Relaxed structures: Hf3ZrO8

In Hf3ZrO8, one Hf atom in 6 (site 2 of 2) was replaced by Y, Nb or In. All runs used one cell of 24 atoms, in which the atoms and the lattice relaxed.

Y substituting for Hf (site 2 of 2) in Hf3ZrO8 (Pmm2), 1 in 6, spin-polarized, relaxed in PBEsol (VASP):
{"group": "Amm2", "cell": {"a": 7.227, "b": 7.179, "c": 10.299}, "sites": [["Hf", "2b", 0.5, 0, 0.9984], ["Hf", "8f", 0.2539, 0.2478, 0.2507], ["O", "4c", 0.2327, 0, 0.1486], ["O", "4c", 0.2377, 0, 0.3894], ["O", "4c", 0.2507, 0, 0.6533], ["O", "4c", 0.255, 0, 0.901], ["O", "4d", 0, 0.2351, 0.844], ["O", "4d", 0, 0.2454, 0.5958], ["O", "4e", 0.5, 0.2301, 0.1136], ["O", "4e", 0.5, 0.2452, 0.8544], ["Y", "2b", 0.5, 0, 0.5042], ["Zr", "2a", 0, 0, 0.4969], ["Zr", "2a", 0, 0, 0.9973]]}

Nb substituting for Hf (site 2 of 2) in Hf3ZrO8 (Pmm2), 1 in 6, spin-polarized, relaxed in PBEsol (VASP):
{"group": "Amm2", "cell": {"a": 7.122, "b": 7.115, "c": 10.258}, "sites": [["Hf", "2b", 0.5, 0, 0.9993], ["Hf", "8f", 0.2512, 0.2494, 0.75], ["Nb", "2b", 0.5, 0, 0.4998], ["O", "4c", 0.2423, 0, 0.6486], ["O", "4c", 0.2471, 0, 0.8975], ["O", "4c", 0.2576, 0, 0.3994], ["O", "4c", 0.2627, 0, 0.1493], ["O", "4d", 0, 0.241, 0.3508], ["O", "4d", 0, 0.2451, 0.1037], ["O", "4e", 0.5, 0.2399, 0.8513], ["O", "4e", 0.5, 0.2434, 0.5995], ["Zr", "2a", 0, 0, 0.5009], ["Zr", "2a", 0, 0, 0.9996]]}
